Relaxed structures: La2AgZn4Ge3

One point defect at a time was put into La2AgZn4Ge3: Zn vacancy (site 1 of 3); Zn vacancy (site 3 of 3); Zn-on-La antisite. The perfect cell has 30 atoms. Its lattice was held, and the atoms relaxed.

La2AgZn4Ge3 (P-4m2), relaxed in r2SCAN:
{"group": "P-4m2", "cell": {"a": 4.32, "c": 10.589}, "sites": [["Ag", "1a", 0, 0, 0], ["Ge", "1b", 0.5, 0.5, 0], ["Ge", "2g", 0, 0.5, 0.3647], ["La", "2g", 0, 0.5, 0.7477], ["Zn", "1c", 0.5, 0.5, 0.5], ["Zn", "1d", 0, 0, 0.5], ["Zn", "2g", 0, 0.5, 0.1314]]}

La2AgZn4Ge3 (P-4m2), relaxed in PBEsol:
{"group": "P-4m2", "cell": {"a": 4.269, "c": 10.52}, "sites": [["Ag", "1a", 0, 0, 0], ["Ge", "1b", 0.5, 0.5, 0], ["Ge", "2g", 0, 0.5, 0.3643], ["La", "2g", 0, 0.5, 0.7465], ["Zn", "1c", 0.5, 0.5, 0.5], ["Zn", "1d", 0, 0, 0.5], ["Zn", "2g", 0, 0.5, 0.1324]]}

A neutral Zn vacancy (site 1 of 3) in La2AgZn4Ge3 (P-4m2), 30-atom cell, relaxed in r2SCAN:
{"group": "C222", "cell": {"a": 6.109, "b": 18.328, "c": 10.589}, "sites": [["Ag", "2a", 0, 0, 0], ["Ag", "4g", 0, 0.3343, 0], ["Ge", "2b", 0, 0.5, 0], ["Ge", "4g", 0, 0.1672, 0], ["Ge", "4k", 0.25, 0.25, 0.3668], ["Ge", "8l", 0.2481, 0.4182, 0.6319], ["La", "4k", 0.25, 0.25, 0.7448], ["La", "8l", 0.2454, 0.4177, 0.261], ["Zn", "2d", 0, 0, 0.5], ["Zn", "4h", 0, 0.166, 0.5], ["Zn", "4h", 0, 0.3363, 0.5], ["Zn", "4k", 0.25, 0.25, 0.1328], ["Zn", "8l", 0.2461, 0.0842, 0.8654]]}

A neutral Zn vacancy (site 1 of 3) in La2AgZn4Ge3 (P-4m2), 30-atom cell, relaxed in PBEsol:
{"group": "C222", "cell": {"a": 6.037, "b": 18.111, "c": 10.52}, "sites": [["Ag", "2a", 0, 0, 0], ["Ag", "4g", 0, 0.3344, 0], ["Ge", "2b", 0, 0.5, 0], ["Ge", "4g", 0, 0.1668, 0], ["Ge", "4k", 0.25, 0.25, 0.3666], ["Ge", "8l", 0.2432, 0.4196, 0.6305], ["La", "4k", 0.25, 0.25, 0.7437], ["La", "8l", 0.2472, 0.4172, 0.2604], ["Zn", "2d", 0, 0, 0.5], ["Zn", "4h", 0, 0.1652, 0.5], ["Zn", "4h", 0, 0.3356, 0.5], ["Zn", "4k", 0.25, 0.25, 0.1335], ["Zn", "8l", 0.2467, 0.0841, 0.8635]]}

A neutral Zn vacancy (site 3 of 3) in La2AgZn4Ge3 (P-4m2), 30-atom cell, relaxed in r2SCAN:
29
Lattice="4.32 4.32 0 -8.6399 4.32 0 0 0 10.5892" pbc="T T T"
Zn 2.16 4.32 1.3
Zn -6.488 4.334 1.366
Zn -2.152 4.306 1.366
La 0 2.16 2.741
La -4.321 6.485 2.652
La 0.001 6.475 2.652
Ge 2.16 4.32 3.811
Ge -6.471 4.315 3.851
Ge -2.169 4.325 3.851
Zn -0.003 0.026 5.308
Zn -2.138 2.145 5.303
Zn 2.138 2.175 5.303
Zn -4.32 4.32 5.305
Zn 0.003 4.294 5.308
Zn -2.16 6.48 5.309
Ge 0 2.16 6.825
Ge -4.318 6.49 6.763
Ge -0.001 6.47 6.763
La -2.169 4.285 7.943
La 2.16 4.32 7.942
La -6.47 4.355 7.943
Zn 0.012 6.34 9.287
Zn -4.332 6.62 9.287
Ag 0.021 0.336 10.49
Ag -0.021 3.984 10.49
Ge 2.091 2.147 10.557
Ge -2.091 2.173 10.557
Ag -4.32 4.32 10.562
Ge -2.16 6.48 10.587

A neutral Zn vacancy (site 3 of 3) in La2AgZn4Ge3 (P-4m2), 30-atom cell, relaxed in PBEsol:
29
Lattice="4.2687 4.2687 0 -8.5375 4.2687 0 0 0 10.5204" pbc="T T T"
Ge -2.134 6.403 0
Zn 2.134 4.269 1.298
Zn -2.121 4.245 1.365
Zn -6.417 4.292 1.365
La 0 2.134 2.708
La -4.266 6.407 2.651
La -0.003 6.4 2.651
Ge -6.402 4.27 3.826
Ge -2.136 4.267 3.826
Ge 2.134 4.269 3.791
Zn -0.006 0.049 5.286
Zn -2.09 2.12 5.282
Zn 2.09 2.149 5.282
Zn 0.006 4.22 5.286
Zn -4.269 4.269 5.267
Zn -2.134 6.403 5.268
Ge -4.271 6.416 6.718
Ge 0.003 6.39 6.718
Ge 0 2.134 6.877
La -6.386 4.285 7.872
La -2.152 4.252 7.872
La 2.134 4.269 7.871
Zn 0.026 6.28 9.214
Zn -4.295 6.527 9.214
Ag 0.02 0.303 10.408
Ag -0.02 3.966 10.408
Ge -2.02 2.143 10.451
Ge 2.02 2.125 10.451
Ag -4.269 4.269 10.5

A neutral Zn-on-La antisite in La2AgZn4Ge3 (P-4m2), 30-atom cell, relaxed in r2SCAN:
30
Lattice="4.32 4.32 0 -8.6399 4.32 0 0 0 10.5892" pbc="T T T"
Ag 0.042 4.4 0.02
Ag -4.362 8.56 0.02
Ag -4.32 4.32 0.093
Ge -2.16 6.48 0.133
Zn 0 2.16 1.484
Zn -2.086 4.18 1.477
Zn 2.16 4.32 1.523
Zn -6.554 4.46 1.477
La -4.307 6.504 2.794
La -0.013 6.456 2.794
Ge -6.469 4.329 3.933
Ge -2.171 4.311 3.933
Ge 2.16 4.32 3.96
Zn 0.005 0.113 5.28
Zn -2.051 2.156 5.284
Zn 2.051 2.164 5.284
Zn -0.005 4.207 5.28
Zn -4.32 4.32 5.344
Zn -2.16 6.48 5.345
Ge 0.014 6.442 6.729
Ge -4.334 6.518 6.729
Ge 0 2.16 6.854
La -6.478 4.349 7.914
La -2.162 4.291 7.914
La 2.16 4.32 7.925
Zn -4.201 6.427 9.167
Zn -0.119 6.533 9.167
Zn 0 2.16 9.286
Ge -2.311 2.122 10.554
Ge -6.329 6.518 10.554

A neutral Zn-on-La antisite in La2AgZn4Ge3 (P-4m2), 30-atom cell, relaxed in PBEsol:
30
Lattice="4.2687 4.2687 0 -8.5375 4.2687 0 0 0 10.5204" pbc="T T T"
Ag 0.032 4.349 0.014
Ag -4.301 8.457 0.014
Ag -4.269 4.269 0.09
Ge -2.134 6.403 0.151
Zn 0 2.134 1.537
Zn -2.068 4.121 1.474
Zn 2.134 4.269 1.507
Zn -6.47 4.417 1.474
La -4.249 6.424 2.778
La -0.019 6.383 2.778
Ge -6.396 4.285 3.903
Ge -2.141 4.252 3.903
Ge 2.134 4.269 3.924
Zn 0.003 0.103 5.254
Zn -2.042 2.126 5.265
Zn 2.042 2.143 5.265
Zn -0.003 4.166 5.254
Zn -4.269 4.269 5.306
Zn -2.134 6.403 5.302
Ge -4.282 6.443 6.683
Ge 0.013 6.363 6.683
Ge 0 2.134 6.814
La -2.136 4.237 7.848
La -6.401 4.301 7.848
La 2.134 4.269 7.874
Zn -4.133 6.344 9.091
Zn -0.136 6.462 9.091
Zn 0 2.134 9.227
Ge -2.294 2.097 10.466
Ge -6.243 6.441 10.466
